Relaxed structures: YBr3

Sheets with different numbers of (001) layers were taken from layered YBr3, stacked as in the bulk. Each sheet stands free in vacuum, and its atoms and in-plane lattice relaxed.

A sheet of YBr3 (C2/m), 1 layer, relaxed in PBE+D3(BJ) (GPAW):
8
Lattice="7.0639 -0.008 0 -3.525 6.1215 0 0 0 16.2326" pbc="T T F"
Br 0.524 0.905 6.512
Br 4.256 3.054 6.512
Br 0.529 5.211 6.512
Y 5.299 1.014 8.116
Y -1.76 5.1 8.116
Br 3.01 0.902 9.721
Br -0.717 3.06 9.721
Br 3.015 5.209 9.721

A sheet of YBr3 (C2/m), 2 layers, relaxed in PBE+D3(BJ) (GPAW):
16
Lattice="7.0518 -0.0035 0 -3.5151 6.1133 0 0 0 22.6162" pbc="T T F"
Br 0.52 0.899 6.491
Br 4.244 3.055 6.502
Br 0.535 5.202 6.502
Y 5.291 1.015 8.104
Y -1.755 5.094 8.104
Br 2.992 0.929 9.686
Br -0.685 3.057 9.686
Br 3.013 5.205 9.716
Br 5.236 1.099 12.93
Br 1.699 2.935 12.9
Br -1.655 5.087 12.93
Y 2.936 1.012 14.512
Y -0.584 3.05 14.512
Br 0.656 1.133 16.125
Br 4.177 2.939 16.114
Br 0.468 5.086 16.114

A sheet of YBr3 (C2/m), 3 layers, relaxed in PBE+D3(BJ) (GPAW):
24
Lattice="7.0487 -0.0025 0 -3.5126 6.1111 0 0 0 28.9997" pbc="T T F"
Br 0.52 0.898 6.495
Br 4.241 3.054 6.506
Br 0.536 5.198 6.506
Y 5.288 1.014 8.107
Y -1.754 5.091 8.107
Br 2.989 0.929 9.689
Br -0.683 3.054 9.689
Br 3.011 5.202 9.72
Br 5.236 1.096 12.922
Br 1.696 2.93 12.884
Br -1.657 5.086 12.922
Y 2.933 1.013 14.5
Y -0.582 3.048 14.5
Br 0.655 1.131 16.116
Br 4.164 2.963 16.078
Br 0.495 5.086 16.078
Br 3.034 1.007 19.311
Br -0.638 3.132 19.311
Br 2.876 4.968 19.28
Y 4.111 3.045 20.892
Y 0.593 5.081 20.892
Br 5.159 1.005 22.494
Br 1.831 3.164 22.505
Br -1.698 4.974 22.494
